Relaxed structures: TiS2

A uniaxial stress strained TiS2 along [0001]. Positive strain is tensile. The atoms and the rest of the lattice relaxed, so that the only stress is the imposed one.

TiS2 (P-3m1), -2% uniaxial strain along [0001], relaxed in r2SCAN+D3(BJ) (VASP):
{"group": "P-3m1", "cell": {"a": 3.408, "c": 5.571}, "sites": [["S", "2d", "1/3", "2/3", 0.2512], ["Ti", "1a", 0, 0, 0]]}

TiS2 (P-3m1), -2% uniaxial strain along [0001], relaxed in rev-vdW-DF2 (VASP):
{"group": "P-3m1", "cell": {"a": 3.391, "c": 5.528}, "sites": [["S", "2d", "1/3", "2/3", 0.2569], ["Ti", "1a", 0, 0, 0]]}

TiS2 (P-3m1), -2% uniaxial strain along [0001], relaxed in LDA (Quantum ESPRESSO):
{"group": "P-3m1", "cell": {"a": 3.32, "c": 5.332}, "sites": [["S", "2d", "1/3", "2/3", 0.2654], ["Ti", "1a", 0, 0, 0]]}

TiS2 (P-3m1), -1% uniaxial strain along [0001], relaxed in r2SCAN+D3(BJ) (VASP):
{"group": "P-3m1", "cell": {"a": 3.405, "c": 5.628}, "sites": [["S", "2d", "1/3", "2/3", 0.2492], ["Ti", "1a", 0, 0, 0]]}

TiS2 (P-3m1), -1% uniaxial strain along [0001], relaxed in rev-vdW-DF2 (VASP):
{"group": "P-3m1", "cell": {"a": 3.388, "c": 5.585}, "sites": [["S", "2d", "1/3", "2/3", 0.255], ["Ti", "1a", 0, 0, 0]]}

TiS2 (P-3m1), -1% uniaxial strain along [0001], relaxed in LDA (Quantum ESPRESSO):
{"group": "P-3m1", "cell": {"a": 3.316, "c": 5.386}, "sites": [["S", "2d", "1/3", "2/3", 0.2635], ["Ti", "1a", 0, 0, 0]]}

TiS2 (P-3m1), +1% uniaxial strain along [0001], relaxed in r2SCAN+D3(BJ) (VASP):
{"group": "P-3m1", "cell": {"a": 3.401, "c": 5.742}, "sites": [["S", "2d", "1/3", "2/3", 0.2452], ["Ti", "1a", 0, 0, 0]]}

TiS2 (P-3m1), +1% uniaxial strain along [0001], relaxed in rev-vdW-DF2 (VASP):
{"group": "P-3m1", "cell": {"a": 3.382, "c": 5.697}, "sites": [["S", "2d", "1/3", "2/3", 0.251], ["Ti", "1a", 0, 0, 0]]}

TiS2 (P-3m1), +1% uniaxial strain along [0001], relaxed in LDA (Quantum ESPRESSO):
{"group": "P-3m1", "cell": {"a": 3.312, "c": 5.495}, "sites": [["S", "2d", "1/3", "2/3", 0.2594], ["Ti", "1a", 0, 0, 0]]}

TiS2 (P-3m1), +2% uniaxial strain along [0001], relaxed in r2SCAN+D3(BJ) (VASP):
{"group": "P-3m1", "cell": {"a": 3.4, "c": 5.798}, "sites": [["S", "2d", "1/3", "2/3", 0.2431], ["Ti", "1a", 0, 0, 0]]}

TiS2 (P-3m1), +2% uniaxial strain along [0001], relaxed in rev-vdW-DF2 (VASP):
{"group": "P-3m1", "cell": {"a": 3.38, "c": 5.754}, "sites": [["S", "2d", "1/3", "2/3", 0.2489], ["Ti", "1a", 0, 0, 0]]}

TiS2 (P-3m1), +2% uniaxial strain along [0001], relaxed in LDA (Quantum ESPRESSO):
{"group": "P-3m1", "cell": {"a": 3.31, "c": 5.55}, "sites": [["S", "2d", "1/3", "2/3", 0.2573], ["Ti", "1a", 0, 0, 0]]}

TiS2 (P-3m1), +2% uniaxial strain along [0001], other dimensions held, relaxed in r2SCAN+D3(BJ) (VASP):
{"group": "P-3m1", "cell": {"a": 3.403, "c": 5.798}, "sites": [["S", "2d", "1/3", "2/3", 0.2429], ["Ti", "1a", 0, 0, 0]]}

TiS2 (P-3m1), +2% uniaxial strain along [0001], other dimensions held, relaxed in rev-vdW-DF2 (VASP):
{"group": "P-3m1", "cell": {"a": 3.385, "c": 5.754}, "sites": [["S", "2d", "1/3", "2/3", 0.2485], ["Ti", "1a", 0, 0, 0]]}

TiS2 (P-3m1), +2% uniaxial strain along [0001], other dimensions held, relaxed in LDA (Quantum ESPRESSO):
{"group": "P-3m1", "cell": {"a": 3.314, "c": 5.55}, "sites": [["S", "2d", "1/3", "2/3", 0.2571], ["Ti", "1a", 0, 0, 0]]}
